Relaxed structures: LaBS3

In LaBS3, one B atom in 8 was replaced by Al, Si or Zn. All runs used one cell of 40 atoms, in which the atoms and the lattice relaxed.

LaBS3 (C2/m), relaxed in PBEsol (our DFT code):
{"group": "C2/m", "cell": {"a": 10.066, "b": 8.235, "c": 4.524, "beta": 91.31}, "sites": [["B", "4g", 0, 0.3392, 0], ["La", "4i", 0.1974, 0, 0.734], ["S", "4i", 0.1005, 0.5, 0.7861], ["S", "8j", 0.1193, 0.2087, 0.2271]]}

LaBS3 (C2/m), relaxed in r2SCAN+D4+SOC (our DFT code):
{"group": "C2/m", "cell": {"a": 10.25, "b": 8.286, "c": 4.563, "beta": 91.7}, "sites": [["B", "4g", 0, 0.3394, 0], ["La", "4i", 0.1994, 0, 0.737], ["S", "4i", 0.0985, 0.5, 0.7883], ["S", "8j", 0.1185, 0.2098, 0.2257]]}

LaBS3 (C2/m), relaxed in HSE06 (our DFT code):
{"group": "C2/m", "cell": {"a": 10.395, "b": 8.268, "c": 4.556, "beta": 92.27}, "sites": [["B", "4g", 0, 0.3392, 0], ["La", "4i", 0.2036, 0, 0.7371], ["S", "4i", 0.0959, 0.5, 0.7895], ["S", "8j", 0.1199, 0.2102, 0.2229]]}

LaBS3 (C2/m), relaxed in LDA (CP2K):
{"group": "C2/m", "cell": {"a": 10.02, "b": 8.196, "c": 4.499, "beta": 91.34}, "sites": [["B", "4h", 0, 0.3393, 0.5], ["La", "4i", 0.1969, 0, 0.2351], ["S", "4i", 0.0999, 0.5, 0.2846], ["S", "8j", 0.1194, 0.209, 0.7272]]}

Al substituting for B in LaBS3 (C2/m), 1 in 8, relaxed in r2SCAN (our DFT code):
40
Lattice="0.3326 0 -9.0677 0.1663 -8.3694 -4.5339 -10.6407 0 -0.0197" pbc="T T T"
S -6.001 -8.179 -12.613
S -8.927 -6.593 -12.623
La -8.036 -8.355 -10.261
La -2.641 -4.221 -10.299
S -6.485 -2.526 -10.177
S -0.867 -6.635 -10.092
S -9.279 -4.216 -10.05
S -6.251 -5.943 -10.027
B -4.988 -7.021 -9.078
B 0.333 -5.548 -9.068
B 0.333 -2.856 -9.068
Al -4.988 -1.404 -9.078
S -9.108 -6.635 -8.063
S -3.725 -5.943 -8.128
S -0.697 -4.216 -8.105
S -3.49 -2.526 -7.978
S -9.137 -1.752 -8.046
La -1.939 -8.355 -7.894
La -7.334 -4.221 -7.857
La -1.803 0 -7.869
La -2.916 -4.233 -5.689
S -6.351 -5.926 -5.622
S -6.363 -2.413 -5.588
S -3.974 -8.179 -5.542
S -1.048 -6.593 -5.532
S -9.444 -4.176 -5.524
S -1.093 -1.785 -5.516
S -4.125 -0.006 -5.522
B -5.154 -6.955 -4.544
B 0.166 -5.518 -4.534
B 0.166 -2.817 -4.534
B -5.154 -1.35 -4.544
S -0.864 -4.176 -3.564
S -9.215 -1.785 -3.571
S -6.183 -0.006 -3.565
S -3.957 -5.926 -3.466
S -3.945 -2.413 -3.5
La -7.392 -4.233 -3.398
La -8.505 0 -1.218
S -1.171 -1.752 -1.042

Al substituting for B in LaBS3 (C2/m), 1 in 8, relaxed in PBEsol (our DFT code):
40
Lattice="0.2936 0 -8.9316 0.1468 -8.2884 -4.4658 -10.4334 0 -0.0576" pbc="T T T"
S -8.787 -6.533 -12.455
S -5.952 -8.093 -12.427
La -7.938 -8.268 -10.152
La -2.627 -4.173 -10.177
S -0.886 -6.586 -9.961
S -9.116 -4.176 -9.953
S -6.447 -2.504 -10.046
S -6.179 -5.87 -9.907
B -4.923 -6.946 -8.96
Al -4.923 -1.404 -8.96
B 0.294 -5.5 -8.932
B 0.294 -2.826 -8.932
S -8.96 -6.586 -7.96
S -3.667 -5.87 -8.014
S -0.731 -4.176 -7.968
S -3.399 -2.504 -7.875
S -9.007 -1.713 -7.928
La -1.908 -8.268 -7.769
La -7.22 -4.173 -7.743
La -1.766 -0.003 -7.748
S -6.253 -5.87 -5.585
La -2.913 -4.202 -5.617
S -6.249 -2.405 -5.558
S -3.894 -8.093 -5.494
S -1.059 -6.533 -5.466
S -9.264 -4.134 -5.493
S -4.044 -0.005 -5.471
S -1.121 -1.769 -5.44
B -5.07 -6.89 -4.495
B 0.147 -5.466 -4.466
B 0.147 -2.784 -4.466
B -5.07 -1.339 -4.495
S -0.876 -4.134 -3.496
S -9.019 -1.769 -3.55
S -6.096 -0.005 -3.518
S -3.887 -5.87 -3.404
La -7.227 -4.202 -3.372
S -3.891 -2.405 -3.432
La -8.374 -0.003 -1.241
S -1.133 -1.713 -1.061

Al substituting for B in LaBS3 (C2/m), 1 in 8, relaxed in r2SCAN+D4+SOC (our DFT code):
40
Lattice="0.3131 0 -9.0394 0.1565 -8.3471 -4.5197 -10.5436 0 -0.039" pbc="T T T"
S -5.981 -8.157 -12.58
S -8.871 -6.577 -12.594
La -2.651 -4.208 -10.273
La -8.002 -8.331 -10.246
S -6.444 -2.519 -10.162
S -0.874 -6.621 -10.069
S -6.211 -5.924 -10.014
S -9.203 -4.205 -10.041
B -4.959 -7.002 -9.059
Al -4.959 -1.397 -9.059
B 0.313 -5.533 -9.039
B 0.313 -2.849 -9.039
S -3.706 -5.924 -8.104
S -0.715 -4.205 -8.077
S -9.043 -6.621 -8.048
S -3.473 -2.519 -7.956
S -9.075 -1.743 -8.029
La -1.915 -8.331 -7.872
La -7.267 -4.208 -7.845
La -1.782 -0.002 -7.848
La -2.922 -4.224 -5.677
S -6.3 -5.909 -5.624
S -6.31 -2.411 -5.591
S -3.937 -8.157 -5.538
S -1.046 -6.577 -5.523
S -9.357 -4.164 -5.527
S -1.094 -1.779 -5.506
S -4.086 -0.006 -5.516
B -5.115 -6.939 -4.539
B 0.157 -5.502 -4.52
B 0.157 -2.81 -4.52
B -5.115 -1.346 -4.539
S -0.874 -4.164 -3.551
S -9.136 -1.779 -3.572
S -6.145 -0.006 -3.563
S -3.931 -5.909 -3.454
S -3.92 -2.411 -3.487
La -7.309 -4.224 -3.402
La -8.449 -0.002 -1.231
S -1.156 -1.743 -1.049

Al substituting for B in LaBS3 (C2/m), 1 in 8, relaxed in HSE06 (our DFT code):
40
Lattice="0.3581 0 -9.0311 0.179 -8.3267 -4.5156 -10.6893 0 0.0085" pbc="T T T"
S -8.925 -6.561 -12.554
S -5.978 -8.135 -12.544
La -1.643 -8.32 -12.35
La -8.023 -8.313 -10.2
La -2.608 -4.2 -10.247
S -6.504 -2.517 -10.112
S -0.857 -6.601 -10.039
S -6.259 -5.911 -9.965
S -9.31 -4.193 -9.982
B -4.987 -6.983 -9.027
B 0.358 -5.521 -9.031
B 0.358 -2.84 -9.031
Al -4.987 -1.41 -9.027
S -3.714 -5.911 -8.089
S -0.664 -4.193 -8.072
S -9.117 -6.601 -8.014
S -9.142 -1.745 -7.998
La -1.95 -8.313 -7.854
S -3.469 -2.517 -7.942
La -7.365 -4.2 -7.806
La -8.33 -8.32 -5.704
La -2.883 -4.209 -5.655
S -6.383 -5.9 -5.572
S -3.995 -8.135 -5.51
S -1.049 -6.561 -5.499
S -9.492 -4.154 -5.476
S -6.388 -2.399 -5.542
S -1.094 -1.775 -5.484
S -4.145 -0.006 -5.485
B -5.166 -6.919 -4.511
B 0.179 -5.491 -4.516
B 0.179 -2.8 -4.516
B -5.166 -1.344 -4.511
S -3.948 -5.9 -3.45
S -0.839 -4.154 -3.546
S -3.943 -2.399 -3.48
S -9.238 -1.775 -3.538
S -6.187 -0.006 -3.537
La -7.448 -4.209 -3.368
S -1.189 -1.745 -1.025

Al substituting for B in LaBS3 (C2/m), 1 in 8, relaxed in LDA (CP2K):
40
Lattice="0.2885 0 -8.8903 0.1443 -8.2476 -4.4451 -10.3518 0 -0.0604" pbc="T T T"
S -5.901 -8.064 -12.361
S -8.72 -6.499 -12.4
La -7.904 -8.227 -10.105
La -2.632 -4.148 -10.124
S -6.389 -2.486 -10.007
S -0.882 -6.55 -9.917
S -6.132 -5.84 -9.869
S -9.046 -4.154 -9.913
B -4.887 -6.911 -8.92
B 0.289 -5.469 -8.89
B 0.289 -2.813 -8.89
Al -4.887 -1.397 -8.92
S -3.643 -5.84 -7.972
S -8.893 -6.55 -7.924
S -0.728 -4.154 -7.928
S -8.934 -1.707 -7.896
S -3.386 -2.486 -7.834
La -1.871 -8.227 -7.736
La -7.142 -4.148 -7.717
La -1.756 -0.003 -7.718
S -6.206 -5.85 -5.562
La -2.905 -4.18 -5.585
S -3.874 -8.064 -5.48
S -9.195 -4.114 -5.478
S -6.203 -2.391 -5.533
S -1.055 -6.499 -5.441
S -1.112 -1.762 -5.418
S -4.01 -0.003 -5.447
B -5.032 -6.865 -4.475
B -5.032 -1.328 -4.475
B 0.144 -5.437 -4.445
B 0.144 -2.774 -4.445
S -0.868 -4.114 -3.473
S -8.951 -1.762 -3.532
S -6.053 -0.003 -3.503
S -3.858 -5.85 -3.388
La -7.158 -4.18 -3.366
S -3.86 -2.391 -3.418
La -8.307 -0.003 -1.233
S -1.129 -1.707 -1.055

Si substituting for B in LaBS3 (C2/m), 1 in 8, relaxed in r2SCAN (our DFT code):
40
Lattice="0.3308 0 -9.0376 0.1654 -8.3781 -4.5188 -10.6005 0 -0.0217" pbc="T T T"
S -5.947 -8.243 -12.572
S -8.903 -6.612 -12.564
La -1.591 -8.351 -12.353
La -2.642 -4.233 -10.291
S -0.862 -6.631 -10.059
S -6.371 -2.48 -10.096
S -6.219 -5.952 -10.018
S -9.224 -4.201 -10.016
B -4.969 -7.029 -9.048
B 0.331 -5.54 -9.038
B 0.331 -2.845 -9.038
Si -4.969 -1.366 -9.048
S -3.719 -5.952 -8.079
S -0.714 -4.201 -8.081
S -9.077 -6.631 -8.038
S -3.568 -2.48 -8
S -9.085 -1.752 -8.031
La -7.297 -4.233 -7.806
La -8.348 -8.351 -5.744
La -2.893 -4.237 -5.679
La -8.201 -0.004 -5.696
S -6.356 -5.955 -5.569
S -6.342 -2.423 -5.562
S -3.992 -8.243 -5.525
S -1.036 -6.612 -5.533
S -9.397 -4.189 -5.505
S -1.076 -1.789 -5.52
S -4.094 -0.006 -5.503
B -5.135 -6.951 -4.53
B 0.165 -5.532 -4.519
B 0.165 -2.83 -4.519
B -5.135 -1.353 -4.53
S -0.873 -4.189 -3.554
S -6.176 -0.006 -3.557
S -3.913 -5.955 -3.49
S -3.927 -2.423 -3.497
S -9.194 -1.789 -3.539
La -7.376 -4.237 -3.38
La -2.069 -0.004 -3.363
S -1.185 -1.752 -1.029

Si substituting for B in LaBS3 (C2/m), 1 in 8, relaxed in PBEsol (our DFT code):
40
Lattice="0.2881 0 -8.8665 0.144 -8.3034 -4.4333 -10.42 0 -0.0648" pbc="T T T"
S -5.918 -8.161 -12.339
S -8.792 -6.557 -12.349
La -1.607 -8.281 -12.114
La -7.958 -8.301 -10.074
La -2.642 -4.187 -10.126
S -0.889 -6.58 -9.889
S -6.164 -5.889 -9.868
S -9.093 -4.159 -9.889
S -6.349 -2.466 -9.941
B -4.922 -6.963 -8.899
B 0.288 -5.49 -8.867
B 0.288 -2.813 -8.867
Si -4.922 -1.369 -8.899
S -8.955 -6.58 -7.908
S -3.679 -5.889 -7.93
S -0.75 -4.159 -7.909
S -3.494 -2.466 -7.857
S -8.973 -1.718 -7.889
La -1.886 -8.301 -7.724
La -7.202 -4.187 -7.672
La -8.237 -8.281 -5.684
La -2.891 -4.208 -5.589
S -3.925 -8.161 -5.459
S -6.274 -5.903 -5.519
S -9.248 -4.152 -5.464
S -6.249 -2.413 -5.514
S -1.052 -6.557 -5.449
S -1.103 -1.775 -5.427
S -4.029 -0.007 -5.437
B -5.066 -6.894 -4.466
B -5.066 -1.345 -4.466
B 0.144 -5.486 -4.433
B 0.144 -2.803 -4.433
S -0.884 -4.152 -3.468
S -9.029 -1.775 -3.505
S -6.103 -0.007 -3.494
S -3.857 -5.903 -3.413
S -3.883 -2.413 -3.417
La -7.24 -4.208 -3.342
S -1.159 -1.718 -1.043

Si substituting for B in LaBS3 (C2/m), 1 in 8, relaxed in r2SCAN+D4+SOC (our DFT code):
40
Lattice="0.3106 0 -9.0037 0.1553 -8.3559 -4.5019 -10.5093 0 -0.042" pbc="T T T"
S -5.93 -8.221 -12.532
S -8.853 -6.597 -12.527
La -1.585 -8.33 -12.309
La -2.657 -4.221 -10.256
S -6.337 -2.474 -10.079
S -0.873 -6.615 -10.028
S -6.181 -5.932 -10.003
S -9.155 -4.189 -10.002
B -4.944 -7.01 -9.025
B 0.311 -5.524 -9.004
B 0.311 -2.837 -9.004
Si -4.944 -1.362 -9.025
S -9.015 -6.615 -8.022
S -3.708 -5.932 -8.046
S -0.733 -4.189 -8.047
S -3.551 -2.474 -7.97
S -9.026 -1.743 -8.01
La -7.231 -4.221 -7.793
La -8.303 -8.33 -5.74
La -2.898 -4.226 -5.663
La -8.159 -0.003 -5.694
S -6.31 -5.939 -5.57
S -6.292 -2.421 -5.565
S -3.958 -8.221 -5.517
S -1.035 -6.597 -5.523
S -9.317 -4.178 -5.508
S -1.078 -1.783 -5.506
S -4.058 -0.006 -5.493
B -5.099 -6.934 -4.523
B 0.155 -5.517 -4.502
B 0.155 -2.824 -4.502
B -5.099 -1.351 -4.523
S -6.141 -0.006 -3.552
S -3.889 -5.939 -3.476
S -0.882 -4.178 -3.538
S -3.907 -2.421 -3.481
S -9.121 -1.783 -3.539
La -7.3 -4.226 -3.383
La -2.04 -0.003 -3.352
S -1.173 -1.743 -1.035

Si substituting for B in LaBS3 (C2/m), 1 in 8, relaxed in HSE06 (our DFT code):
40
Lattice="0.3503 0 -8.9554 0.1751 -8.3454 -4.4777 -10.6688 0 -0.0011" pbc="T T T"
S -5.94 -8.207 -12.441
S -8.923 -6.585 -12.442
La -1.62 -8.313 -12.232
La -2.618 -4.212 -10.193
S -0.856 -6.603 -9.961
S -6.402 -2.476 -9.99
S -6.249 -5.932 -9.911
S -9.283 -4.183 -9.909
B -4.984 -7.002 -8.956
B 0.35 -5.517 -8.955
B 0.35 -2.834 -8.955
Si -4.984 -1.369 -8.956
S -9.112 -6.603 -7.951
S -3.72 -5.932 -8.001
S -0.685 -4.183 -8.003
S -3.566 -2.476 -7.922
S -9.112 -1.748 -7.948
La -7.35 -4.212 -7.719
La -8.348 -8.313 -5.68
La -2.87 -4.22 -5.62
La -8.222 -0.002 -5.63
S -4.028 -8.207 -5.471
S -1.046 -6.585 -5.47
S -6.393 -5.934 -5.505
S -6.386 -2.409 -5.495
S -1.079 -1.785 -5.466
S -9.469 -4.173 -5.443
S -4.129 -0.006 -5.446
B -5.159 -6.928 -4.478
B 0.175 -5.512 -4.478
B 0.175 -2.821 -4.478
B -5.159 -1.349 -4.478
S -3.925 -5.934 -3.451
S -0.849 -4.173 -3.513
S -3.933 -2.409 -3.462
S -9.24 -1.785 -3.491
S -6.189 -0.006 -3.51
La -7.448 -4.22 -3.337
La -2.097 -0.002 -3.327
S -1.206 -1.748 -1.009

Si substituting for B in LaBS3 (C2/m), 1 in 8, relaxed in LDA (CP2K):
40
Lattice="0.2831 0 -8.8396 0.1415 -8.2656 -4.4198 -10.3149 0 -0.0667" pbc="T T T"
S -5.86 -8.131 -12.298
S -8.706 -6.522 -12.31
La -1.579 -8.241 -12.088
La -2.645 -4.167 -10.082
La -7.908 -8.264 -10.037
S -0.883 -6.547 -9.861
S -9.002 -4.141 -9.864
S -6.284 -2.45 -9.915
S -6.103 -5.863 -9.845
B -4.874 -6.932 -8.873
Si -4.874 -1.364 -8.873
B 0.283 -5.464 -8.84
B 0.283 -2.802 -8.84
S -8.866 -6.547 -7.885
S -3.646 -5.863 -7.901
S -0.747 -4.141 -7.882
S -8.881 -1.713 -7.868
S -3.464 -2.45 -7.83
La -1.841 -8.264 -7.708
La -7.103 -4.167 -7.664
La -8.17 -8.241 -5.658
La -2.892 -4.185 -5.562
S -6.21 -5.882 -5.507
S -9.151 -4.132 -5.45
S -6.186 -2.401 -5.501
S -3.889 -8.131 -5.447
S -1.043 -6.522 -5.436
S -1.093 -1.769 -5.415
S -3.985 -0.006 -5.42
B -5.016 -6.869 -4.453
B -5.016 -1.336 -4.453
B 0.142 -5.457 -4.42
B 0.142 -2.792 -4.42
S -0.881 -4.132 -3.456
S -8.939 -1.769 -3.492
S -6.047 -0.006 -3.486
S -3.822 -5.882 -3.4
S -3.846 -2.401 -3.405
La -7.139 -4.185 -3.344
S -1.151 -1.713 -1.038

Zn substituting for B in LaBS3 (C2/m), 1 in 8, relaxed in r2SCAN (our DFT code):
40
Lattice="0.2539 0 -9.0274 0.1269 -8.408 -4.5137 -10.5928 0 -0.1086" pbc="T T T"
S -9 -6.618 -12.654
S -6.099 -8.192 -12.61
La -8.089 -8.384 -10.312
S -6.565 -2.569 -10.273
La -2.766 -4.191 -10.24
S -0.961 -6.65 -10.054
S -9.318 -4.24 -10.086
S -6.3 -5.982 -10.033
B -5.043 -7.056 -9.082
Zn -5.043 -1.491 -9.082
B 0.254 -5.59 -9.027
B 0.254 -2.862 -9.027
S -9.124 -6.65 -8.11
S -3.785 -5.982 -8.13
S -0.767 -4.24 -8.078
S -9.141 -1.776 -8.11
La -1.996 -8.384 -7.851
La -7.319 -4.191 -7.924
S -3.521 -2.569 -7.89
La -1.978 -0.005 -7.843
S -6.336 -5.934 -5.684
La -2.943 -4.274 -5.686
S -3.986 -8.192 -5.553
S -9.441 -4.192 -5.592
S -6.393 -2.412 -5.6
S -1.085 -6.618 -5.509
S -1.113 -1.79 -5.505
S -4.148 -0.01 -5.537
B -5.169 -6.981 -4.568
B -5.169 -1.367 -4.568
B 0.127 -5.542 -4.514
B 0.127 -2.829 -4.514
S -9.226 -1.79 -3.631
S -6.191 -0.01 -3.599
S -4.003 -5.934 -3.451
La -7.396 -4.274 -3.45
S -0.898 -4.192 -3.544
S -3.946 -2.412 -3.536
La -8.361 -0.005 -1.293
S -1.198 -1.776 -1.026

Zn substituting for B in LaBS3 (C2/m), 1 in 8, relaxed in PBEsol (our DFT code):
40
Lattice="0.2061 0 -8.9238 0.103 -8.3269 -4.4619 -10.3147 0 -0.1556" pbc="T T T"
S -6.021 -8.112 -12.474
S -8.812 -6.563 -12.54
La -7.972 -8.298 -10.235
La -2.77 -4.136 -10.155
S -6.462 -2.541 -10.197
S -0.979 -6.597 -9.972
S -6.197 -5.913 -9.959
S -9.086 -4.201 -10.022
B -4.951 -6.983 -9.002
Zn -4.951 -1.477 -9.002
B 0.206 -5.543 -8.924
B 0.206 -2.833 -8.924
S -8.924 -6.597 -8.031
S -3.705 -5.913 -8.044
S -0.816 -4.201 -7.982
S -8.943 -1.744 -8.034
La -1.931 -8.298 -7.768
La -7.133 -4.136 -7.848
S -3.441 -2.541 -7.806
La -1.926 -0.009 -7.754
S -6.197 -5.878 -5.674
La -2.93 -4.248 -5.637
S -9.195 -4.149 -5.588
S -6.255 -2.401 -5.583
S -3.882 -8.112 -5.529
S -1.091 -6.563 -5.463
S -1.128 -1.773 -5.462
S -4.036 -0.01 -5.503
B -5.054 -6.915 -4.54
B 0.103 -5.489 -4.462
B 0.103 -2.799 -4.462
B -5.054 -1.357 -4.54
S -8.981 -1.773 -3.617
S -6.072 -0.01 -3.576
S -0.914 -4.149 -3.491
S -3.853 -2.401 -3.497
S -3.912 -5.878 -3.406
La -7.179 -4.248 -3.442
La -8.182 -0.009 -1.326
S -1.166 -1.744 -1.045

Zn substituting for B in LaBS3 (C2/m), 1 in 8, relaxed in r2SCAN+D4+SOC (our DFT code):
40
Lattice="0.2327 0 -9.0115 0.1163 -8.3855 -4.5057 -10.4746 0 -0.1299" pbc="T T T"
S -6.07 -8.171 -12.596
S -8.926 -6.602 -12.647
La -8.051 -8.359 -10.307
S -6.504 -2.563 -10.277
La -2.777 -4.175 -10.23
S -0.963 -6.636 -10.052
S -9.221 -4.23 -10.089
S -6.253 -5.965 -10.034
B -5.005 -7.037 -9.076
Zn -5.005 -1.479 -9.076
B 0.233 -5.575 -9.011
B 0.233 -2.856 -9.011
S -9.046 -6.636 -8.101
S -3.756 -5.965 -8.119
S -0.788 -4.23 -8.064
S -9.059 -1.768 -8.107
La -7.232 -4.175 -7.923
S -3.505 -2.563 -7.876
La -1.958 -8.359 -7.846
La -1.952 -0.008 -7.833
S -6.269 -5.916 -5.698
La -2.949 -4.269 -5.681
S -3.94 -8.171 -5.557
S -9.334 -4.179 -5.603
S -6.332 -2.409 -5.61
S -1.084 -6.602 -5.506
S -1.111 -1.783 -5.506
S -4.1 -0.011 -5.537
B -5.121 -6.965 -4.571
B -5.121 -1.364 -4.571
B 0.116 -5.526 -4.506
B 0.116 -2.821 -4.506
S -9.131 -1.783 -3.635
S -6.142 -0.011 -3.605
La -7.293 -4.269 -3.461
S -0.908 -4.179 -3.538
S -3.91 -2.409 -3.532
S -3.973 -5.916 -3.443
La -8.29 -0.008 -1.309
S -1.183 -1.768 -1.035

Zn substituting for B in LaBS3 (C2/m), 1 in 8, relaxed in HSE06 (our DFT code):
40
Lattice="0.2716 0 -8.9878 0.1358 -8.3664 -4.4939 -10.6447 0 -0.0887" pbc="T T T"
S -9.012 -6.583 -12.588
S -6.097 -8.146 -12.543
La -8.078 -8.34 -10.256
La -2.733 -4.18 -10.19
S -6.619 -2.558 -10.206
S -0.958 -6.617 -9.999
S -6.316 -5.948 -9.974
S -9.361 -4.219 -10.021
B -5.051 -7.016 -9.032
B 0.272 -5.566 -8.988
B 0.272 -2.845 -8.988
Zn -5.051 -1.503 -9.032
S -9.144 -6.617 -8.065
S -3.786 -5.948 -8.09
S -9.168 -1.766 -8.059
S -0.74 -4.219 -8.043
La -7.369 -4.18 -7.874
S -3.483 -2.558 -7.858
La -2.024 -8.34 -7.808
La -1.985 0 -7.808
S -6.369 -5.911 -5.644
S -9.497 -4.169 -5.551
La -2.923 -4.247 -5.648
S -6.416 -2.403 -5.563
S -4.005 -8.146 -5.521
S -1.09 -6.583 -5.477
S -1.127 -1.783 -5.464
S -4.173 -0.01 -5.501
B -5.187 -6.947 -4.538
B 0.136 -5.516 -4.494
B 0.136 -2.809 -4.494
B -5.187 -1.364 -4.538
S -9.246 -1.783 -3.613
S -6.2 -0.01 -3.575
S -0.876 -4.169 -3.526
S -3.957 -2.403 -3.513
S -4.004 -5.911 -3.432
La -7.45 -4.247 -3.429
La -8.388 0 -1.269
S -1.205 -1.766 -1.018

Zn substituting for B in LaBS3 (C2/m), 1 in 8, relaxed in LDA (CP2K):
40
Lattice="0.2019 0 -8.8843 0.101 -8.2874 -4.4422 -10.2403 0 -0.1579" pbc="T T T"
S -8.754 -6.534 -12.486
S -5.976 -8.083 -12.413
La -7.937 -8.258 -10.184
S -6.409 -2.522 -10.166
La -2.777 -4.111 -10.104
S -9.022 -4.18 -9.982
S -0.973 -6.561 -9.932
S -6.154 -5.884 -9.922
B -4.918 -6.95 -8.963
Zn -4.918 -1.47 -8.963
B 0.202 -5.511 -8.884
B 0.202 -2.822 -8.884
S -8.864 -6.561 -7.994
S -3.683 -5.884 -8.005
S -8.878 -1.737 -8.002
S -0.815 -4.18 -7.945
La -7.06 -4.111 -7.823
S -3.428 -2.522 -7.76
La -1.899 -8.258 -7.743
La -1.906 -0.005 -7.723
S -6.154 -5.857 -5.651
La -2.916 -4.231 -5.604
S -9.134 -4.131 -5.575
S -6.217 -2.384 -5.557
S -3.861 -8.083 -5.514
S -4.009 -0.008 -5.483
S -1.083 -6.534 -5.44
S -1.12 -1.769 -5.443
B -5.019 -6.889 -4.521
B -5.019 -1.346 -4.521
B 0.101 -5.462 -4.442
B 0.101 -2.789 -4.442
S -8.919 -1.769 -3.599
S -6.029 -0.008 -3.559
S -0.904 -4.131 -3.468
S -3.822 -2.384 -3.485
S -3.884 -5.857 -3.391
La -7.122 -4.231 -3.438
La -8.132 -0.005 -1.319
S -1.161 -1.737 -1.04
